Relaxed structures: InSn2

In InSn2, every In atom was replaced by Mg, Zn or Ga. Each began in the structure of InSn2, and the atoms and the lattice relaxed within its symmetry.

InSn2 (C2/m), relaxed in r2SCAN (our DFT code):
{"group": "C2/m", "cell": {"a": 5.721, "b": 3.359, "c": 8.56, "beta": 99.22}, "sites": [["In", "2a", 0, 0, 0], ["Sn", "4i", 0.2054, 0.5, 0.3291]]}

InSn2 (C2/m), relaxed in PBEsol (our DFT code):
{"group": "C2/m", "cell": {"a": 5.628, "b": 3.356, "c": 8.415, "beta": 97.62}, "sites": [["In", "2a", 0, 0, 0], ["Sn", "4i", 0.1973, 0.5, 0.3304]]}

InSn2 (C2/m), relaxed in r2SCAN+D3(BJ)-ATM (our DFT code):
{"group": "C2/m", "cell": {"a": 5.686, "b": 3.339, "c": 8.496, "beta": 98.65}, "sites": [["In", "2a", 0, 0, 0], ["Sn", "4i", 0.2089, 0.5, 0.3285]]}

InSn2 (C2/m), relaxed in LDA (CP2K):
{"group": "C2/m", "cell": {"a": 5.589, "b": 3.328, "c": 8.369, "beta": 98.51}, "sites": [["In", "2a", 0, 0, 0], ["Sn", "4i", 0.2017, 0.5, 0.3301]]}

MgSn2 (C2/m), relaxed in r2SCAN (our DFT code):
{"group": "C2/m", "cell": {"a": 5.701, "b": 3.401, "c": 7.845, "beta": 96.75}, "sites": [["Mg", "2a", 0, 0, 0], ["Sn", "4i", 0.216, 0.5, 0.3174]]}

MgSn2 (C2/m), relaxed in PBEsol (our DFT code):
{"group": "C2/m", "cell": {"a": 5.64, "b": 3.386, "c": 7.805, "beta": 96.68}, "sites": [["Mg", "2a", 0, 0, 0], ["Sn", "4i", 0.215, 0.5, 0.3201]]}

MgSn2 (C2/m), relaxed in r2SCAN+D3(BJ)-ATM (our DFT code):
{"group": "C2/m", "cell": {"a": 5.668, "b": 3.383, "c": 7.792, "beta": 96.57}, "sites": [["Mg", "2a", 0, 0, 0], ["Sn", "4i", 0.2161, 0.5, 0.3175]]}

MgSn2 (C2/m), relaxed in LDA (CP2K):
{"group": "C2/m", "cell": {"a": 5.602, "b": 3.379, "c": 7.76, "beta": 96.89}, "sites": [["Mg", "2a", 0, 0, 0], ["Sn", "4i", 0.2171, 0.5, 0.3204]]}

ZnSn2 (C2/m), unstable to distortion according to a learned potential, relaxed in PBEsol (our DFT code):
{"group": "C2/m", "cell": {"a": 5.516, "b": 3.401, "c": 7.458, "beta": 101.17}, "sites": [["Sn", "4i", 0.2157, 0.5, 0.3057], ["Zn", "2a", 0, 0, 0]]}

ZnSn2 (C2/m), unstable to distortion according to a learned potential, relaxed in r2SCAN+D3(BJ)-ATM (our DFT code):
{"group": "C2/m", "cell": {"a": 5.537, "b": 3.399, "c": 7.493, "beta": 100.99}, "sites": [["Sn", "4i", 0.2159, 0.5, 0.3031], ["Zn", "2a", 0, 0, 0]]}

ZnSn2 (C2/m), unstable to distortion according to a learned potential, relaxed in LDA (CP2K):
{"group": "C2/m", "cell": {"a": 5.511, "b": 3.38, "c": 7.351, "beta": 101.36}, "sites": [["Sn", "4i", 0.2165, 0.5, 0.3043], ["Zn", "2a", 0, 0, 0]]}

GaSn2 (C2/m), unstable to distortion according to a learned potential, relaxed in PBEsol (our DFT code):
{"group": "C2/m", "cell": {"a": 5.381, "b": 3.492, "c": 7.735, "beta": 100.18}, "sites": [["Ga", "2a", 0, 0, 0], ["Sn", "4i", 0.2014, 0.5, 0.3143]]}

GaSn2 (C2/m), unstable to distortion according to a learned potential, relaxed in r2SCAN+D3(BJ)-ATM (our DFT code):
{"group": "C2/m", "cell": {"a": 5.577, "b": 3.528, "c": 7.425, "beta": 98.81}, "sites": [["Ga", "2a", 0, 0, 0], ["Sn", "4i", 0.2101, 0.5, 0.3107]]}

GaSn2 (C2/m), unstable to distortion according to a learned potential, relaxed in LDA (CP2K):
{"group": "C2/m", "cell": {"a": 5.402, "b": 3.471, "c": 7.611, "beta": 100.9}, "sites": [["Ga", "2a", 0, 0, 0], ["Sn", "4i", 0.2056, 0.5, 0.3132]]}

MgSn2 (C2/m), held on the lattice of InSn2, relaxed in r2SCAN (our DFT code):
{"group": "C2/m", "cell": {"a": 5.72, "b": 3.36, "c": 8.559, "beta": 99.19}, "sites": [["Mg", "2a", 0, 0, 0], ["Sn", "4i", 0.2289, 0.5, 0.3051]]}

MgSn2 (C2/m), held on the lattice of InSn2, relaxed in PBEsol (our DFT code):
{"group": "C2/m", "cell": {"a": 5.628, "b": 3.355, "c": 8.416, "beta": 97.6}, "sites": [["Mg", "2a", 0, 0, 0], ["Sn", "4i", 0.2281, 0.5, 0.3147]]}

MgSn2 (C2/m), held on the lattice of InSn2, relaxed in r2SCAN+D3(BJ)-ATM (our DFT code):
{"group": "C2/m", "cell": {"a": 5.685, "b": 3.339, "c": 8.496, "beta": 98.64}, "sites": [["Mg", "2a", 0, 0, 0], ["Sn", "4i", 0.227, 0.5, 0.3059]]}

MgSn2 (C2/m), held on the lattice of InSn2, relaxed in LDA (CP2K):
{"group": "C2/m", "cell": {"a": 5.589, "b": 3.327, "c": 8.37, "beta": 98.47}, "sites": [["Mg", "2a", 0, 0, 0], ["Sn", "4i", 0.2309, 0.5, 0.3149]]}
